Relaxed structures: TeAsCl

In TeAsCl, a fraction x of the As atoms was replaced by P. Every composition used one cell of 12 atoms with 4 of these sites, and the atoms and the lattice relaxed.

TeAsCl (P3m1), relaxed in PBEsol+D3 (SIESTA):
{"group": "P3m1", "cell": {"a": 3.907, "c": 5.886}, "sites": [["As", "1b", "1/3", "2/3", 0.9994], ["Cl", "1c", "2/3", "1/3", 0.2744], ["Te", "1a", 0, 0, 0.7248]]}

Te4As3PCl4 (P3m1), relaxed in HSE06+D3 (VASP):
{"group": "P3m1", "cell": {"a": 7.695, "c": 6.178}, "sites": [["As", "3d", 0.0048, 0.5024, 0.0073], ["Cl", "1c", "2/3", "1/3", 0.2733], ["Cl", "3d", 0.1723, 0.3446, 0.2545], ["P", "1a", 0, 0, 0.9639], ["Te", "1b", "1/3", "2/3", 0.7477], ["Te", "3d", 0.3268, 0.1634, 0.7414]]}

Te4As3PCl4 (P3m1), relaxed in rVV10 (our DFT code):
{"group": "P3m1", "cell": {"a": 7.903, "c": 5.998}, "sites": [["As", "3d", 0.0033, 0.5016, 0.0012], ["Cl", "1c", "2/3", "1/3", 0.2922], ["Cl", "3d", 0.1692, 0.3385, 0.2742], ["P", "1a", 0, 0, 0.9666], ["Te", "1b", "1/3", "2/3", 0.7301], ["Te", "3d", 0.3269, 0.1634, 0.7265]]}

Te4As3PCl4 (P3m1), relaxed in r2SCAN+D3(BJ) (our DFT code):
{"group": "P3m1", "cell": {"a": 7.729, "c": 6.108}, "sites": [["As", "3d", 0.004, 0.502, 0.0045], ["Cl", "1c", "2/3", "1/3", 0.2808], ["Cl", "3d", 0.1709, 0.3418, 0.2622], ["P", "1a", 0, 0, 0.9649], ["Te", "1b", "1/3", "2/3", 0.7415], ["Te", "3d", 0.3275, 0.1638, 0.7357]]}

Te4As3PCl4 (P3m1), relaxed in PBEsol+D3 (SIESTA):
{"group": "P3m1", "cell": {"a": 7.743, "c": 5.883}, "sites": [["As", "3d", 0.0015, 0.5008, 0.0037], ["Cl", "1c", "2/3", "1/3", 0.2834], ["Cl", "3d", 0.164, 0.328, 0.2687], ["P", "1a", 0, 0, 0.9856], ["Te", "1b", "1/3", "2/3", 0.7254], ["Te", "3d", 0.3264, 0.1632, 0.7276]]}

Te2AsPCl2 (Pm), relaxed in HSE06+D3 (VASP):
{"group": "Pm", "cell": {"a": 6.303, "b": 3.764, "c": 6.848, "beta": 90.69}, "sites": [["As", "1b", 0.0449, 0.5, 0.4756], ["Cl", "1a", 0.2873, 0, 0.6511], ["Cl", "1b", 0.2576, 0.5, 0.2154], ["P", "1a", 0.9334, 0, 0.9906], ["Te", "1a", 0.7668, 0, 0.3249], ["Te", "1b", 0.7072, 0.5, 0.8424]]}

Te2AsPCl2 (Pm), relaxed in rVV10 (our DFT code):
{"group": "Pm", "cell": {"a": 5.987, "b": 3.912, "c": 6.81, "beta": 90.01}, "sites": [["As", "1b", 0.9879, 0.5, 0.4922], ["Cl", "1a", 0.7102, 0, 0.6633], ["Cl", "1b", 0.7309, 0.5, 0.177], ["P", "1a", 0.0299, 0, 0.0012], ["Te", "1a", 0.2686, 0, 0.3275], ["Te", "1b", 0.2752, 0.5, 0.8389]]}

Te2AsPCl2 (Pm), relaxed in r2SCAN+D3(BJ) (our DFT code):
{"group": "Pm", "cell": {"a": 6.183, "b": 3.794, "c": 6.794, "beta": 90.02}, "sites": [["As", "1b", 0.9647, 0.5, 0.4782], ["Cl", "1a", 0.7118, 0, 0.6556], ["Cl", "1b", 0.7387, 0.5, 0.2059], ["P", "1a", 0.0557, 0, 0.9927], ["Te", "1a", 0.2455, 0, 0.3278], ["Te", "1b", 0.2863, 0.5, 0.8398]]}

Te2AsPCl2 (Pm), relaxed in LDA (VASP):
{"group": "Pm", "cell": {"a": 5.868, "b": 3.786, "c": 6.567, "beta": 90.04}, "sites": [["As", "1b", 0.01, 0.5, 0.4975], ["Cl", "1a", 0.2791, 0, 0.6677], ["Cl", "1b", 0.2622, 0.5, 0.1655], ["P", "1a", 0.9851, 0, 0.0026], ["Te", "1a", 0.7305, 0, 0.3276], ["Te", "1b", 0.7304, 0.5, 0.8391]]}

Te2AsPCl2 (Pm), relaxed in PBEsol+D3 (SIESTA):
{"group": "Pm", "cell": {"a": 5.882, "b": 3.833, "c": 6.649, "beta": 90.06}, "sites": [["As", "1b", 0.9925, 0.5, 0.499], ["Cl", "1a", 0.7231, 0, 0.6724], ["Cl", "1b", 0.7378, 0.5, 0.1593], ["P", "1a", 0.0087, 0, 0.0021], ["Te", "1a", 0.2718, 0, 0.3267], ["Te", "1b", 0.2689, 0.5, 0.8404]]}

Te4AsP3Cl4 (P3m1), relaxed in rVV10 (our DFT code) (doubtful: it relaxed to a cell whose proportions differ from the given one's by over 8%):
{"group": "P3m1", "cell": {"a": 7.776, "c": 5.956}, "sites": [["As", "1c", "2/3", "1/3", 0.0198], ["Cl", "1b", "1/3", "2/3", 0.2609], ["Cl", "3d", 0.3383, 0.1691, 0.2843], ["P", "3d", 0.169, 0.3379, 0.9808], ["Te", "1a", 0, 0, 0.7268], ["Te", "3d", 0.005, 0.5025, 0.7305]]}

Te4AsP3Cl4 (P3m1), relaxed in r2SCAN+D3(BJ) (our DFT code) (doubtful: it relaxed to a cell whose proportions differ from the given one's by over 8%):
{"group": "P3m1", "cell": {"a": 7.608, "c": 6.103}, "sites": [["As", "1c", "2/3", "1/3", 0.0365], ["Cl", "1b", "1/3", "2/3", 0.24], ["Cl", "3d", 0.3477, 0.1739, 0.2745], ["P", "3d", 0.1701, 0.3401, 0.9784], ["Te", "1a", 0, 0, 0.7328], ["Te", "3d", 0.0034, 0.5017, 0.7421]]}

Te4AsP3Cl4 (P3m1), relaxed in PBEsol+D3 (SIESTA) (doubtful: it relaxed to a cell whose proportions differ from the given one's by over 8%):
{"group": "P3m1", "cell": {"a": 7.6, "c": 5.882}, "sites": [["As", "1c", "2/3", "1/3", 0.0119], ["Cl", "1b", "1/3", "2/3", 0.2558], ["Cl", "3d", 0.3256, 0.1628, 0.2698], ["P", "3d", 0.1675, 0.3351, 0.9957], ["Te", "1a", 0, 0, 0.7349], ["Te", "3d", 0.0061, 0.5031, 0.7318]]}

TePCl (P3m1), relaxed in rVV10 (our DFT code):
{"group": "P3m1", "cell": {"a": 3.855, "c": 5.916}, "sites": [["Cl", "1b", "1/3", "2/3", 0.2768], ["P", "1c", "2/3", "1/3", 0.9905], ["Te", "1a", 0, 0, 0.7313]]}

TePCl (P3m1), relaxed in LDA (VASP):
{"group": "P3m1", "cell": {"a": 3.725, "c": 5.837}, "sites": [["Cl", "1c", "2/3", "1/3", 0.2658], ["P", "1b", "1/3", "2/3", 0.9978], ["Te", "1a", 0, 0, 0.735]]}

TePCl (P3m1), relaxed in PBEsol+D3 (SIESTA):
{"group": "P3m1", "cell": {"a": 3.763, "c": 5.886}, "sites": [["Cl", "1c", "2/3", "1/3", 0.7373], ["P", "1a", 0, 0, 0.9998], ["Te", "1b", "1/3", "2/3", 0.2643]]}
